Relaxed structures: GdTaO4

In GdTaO4, one Gd atom in 4 was replaced by K, Dy or W. All runs used one cell of 24 atoms, in which the atoms and the lattice relaxed.

K substituting for Gd in GdTaO4 (P2/c), 1 in 4, spin-polarized, relaxed in PBEsol:
24
Lattice="4.5197 0 5.3486 -5.1669 5.5703 0.0272 -5.1669 -5.5703 0.0272" pbc="T T T"
O -6.541 -3.164 0.069
O -3.721 3.148 0.076
O -6.657 2.574 0.184
O -9.133 0.527 0.617
O -3.758 0.354 0.757
Gd -0.198 -1.304 1.316
Ta -2.745 -3.844 1.358
Gd -5.293 -1.304 1.399
Ta -2.745 1.861 1.358
O -1.733 0.354 1.958
O -6.691 0.527 2.152
O -4 -2.996 2.558
O -1.77 3.148 2.639
O -4.117 2.406 2.673
O -1.686 -2.43 2.836
O 1.025 -0.535 3.082
O -4.312 -0.523 3.362
K -0.485 1.271 4.032
Ta -3.064 3.84 3.988
Ta -3.074 -1.731 4.103
Gd -5.652 1.309 4.059
O 3.341 -0.523 4.702
O -1.996 -0.535 4.982
O 0.715 -2.43 5.228

W substituting for Gd in GdTaO4 (P2/c), 1 in 4, spin-polarized, relaxed in PBEsol:
24
Lattice="4.5478 0 5.3529 -5.0365 5.6823 -0.1124 -5.0365 -5.6823 -0.1124" pbc="T T T"
O -3.557 -2.421 0.108
O -3.568 3.454 0.169
O -3.862 0.763 0.34
O -8.917 0.589 0.411
Gd -5.194 -1.187 1.057
Ta -2.64 -3.892 1.254
Ta -2.64 1.888 1.254
Gd -0.086 -1.187 1.451
O -6.436 0.589 1.872
O -1.419 0.763 2.168
O -1.712 3.454 2.338
O -1.724 -2.421 2.399
O -3.936 2.454 2.653
O -3.912 -3.499 2.861
O -4.13 -0.634 3.004
O 0.961 -0.556 3.4
Ta -2.984 -1.854 3.847
Gd -5.403 1.194 3.818
W -0.367 0.91 3.93
Ta -2.785 3.828 3.901
O -1.694 -0.556 4.46
O 3.397 -0.634 4.857
O -1.858 2.183 4.888
O -1.834 -3.228 5.096
